Relaxed structures: AgAl3

The crystal structure of AgAl3 was changed from P-1 to Pm-3m or C2/m. The composition was held, and the atoms and the lattice relaxed within each structure's symmetry.

AgAl3 (C2/m), started as P-1, relaxed in WC (SIESTA):
{"group": "C2/m", "cell": {"a": 18.705, "b": 2.866, "c": 4.923, "beta": 94.53}, "sites": [["Ag", "4i", 0.0648, 0.5, 0.1966], ["Al", "4i", 0.0625, 0, 0.6947], ["Al", "4i", 0.1882, 0, 0.0627], ["Al", "4i", 0.189, 0.5, 0.5665]]}
